Crystal record: SnGe3Se2Te2 (Pm)

The starting structure is that of GeSe (Pnma), with 1/4 of the Ge replaced by Sn and 1/2 of the Se replaced by Te in one ordered arrangement.

Method
The geometry is from rev-vdW-DF2 (VASP, 500 eV cutoff) under symmetry constraints. Single-point runs followed with the hybrid HSE06@PBE (GPAW) and r2SCAN+rVV10 (VASP).

Computing times, on virtual CPUs of a shared server
Method | k-points | One run
rev-vdW-DF2 (VASP) | 6×6×2 | not given
r2SCAN+rVV10 (VASP) | 6×6×2 | not given
HSE06@PBE (GPAW) | 3×4×1 | 51 s on 2 CPUs
One run is the wall time to compute the 8-atom cell from scratch, at fixed geometry with those k-points, plus any analysis of its bands, orbitals and charges, which differs between methods.

The HSE06@PBE k-mesh misses a band edge, which was reached by a step of 0.18 eV along the rev-vdW-DF2 bands. Spin-orbit coupling is left out of the properties listed below, though the crystal holds Te. In r2SCAN+rVV10, the conduction edge lies off the points of symmetry and was only roughly located, which at times puts the electron mass 10% or more off. In r2SCAN+rVV10, the valence edge lies off the points of symmetry and was only roughly located, which at times puts the hole mass 10% or more off.

Structure
data_SnGe3Se2Te2
_symmetry_space_group_name_H-M 'Pm'
_symmetry_Int_Tables_number 6
_cell_length_a 4.476
_cell_length_b 4.131
_cell_length_c 11.653
_cell_angle_alpha 90
_cell_angle_beta 91.01
_cell_angle_gamma 90
loop_
_atom_site_label
_atom_site_fract_x
_atom_site_fract_y
_atom_site_fract_z
Ge1 0.0933 0.5 0.875
Ge2 0.8897 0 0.13
Ge3 0.5804 0 0.6299
Se1 0.5104 0.5 0.1404
Se2 0.9922 0 0.3471
Sn1 0.4199 0.5 0.3748
Te1 0.5126 0 0.8649
Te2 0.0015 0.5 0.6378

Sn has 3 Se at 2.77 to 2.83 Å.

Properties
Property | Method and value
Band gap (eV) | rev-vdW-DF2 gives 0.29, HSE06@PBE gives 0.66, r2SCAN+rVV10 gives 0.40
Formation energy (eV/atom) | rev-vdW-DF2 gives −0.199
Volume per atom (Å³) | rev-vdW-DF2 gives 26.93
Harmonic-mean electron mass (m_e) | r2SCAN+rVV10 gives 0.243
Harmonic-mean hole mass (m_e) | r2SCAN+rVV10 gives 0.21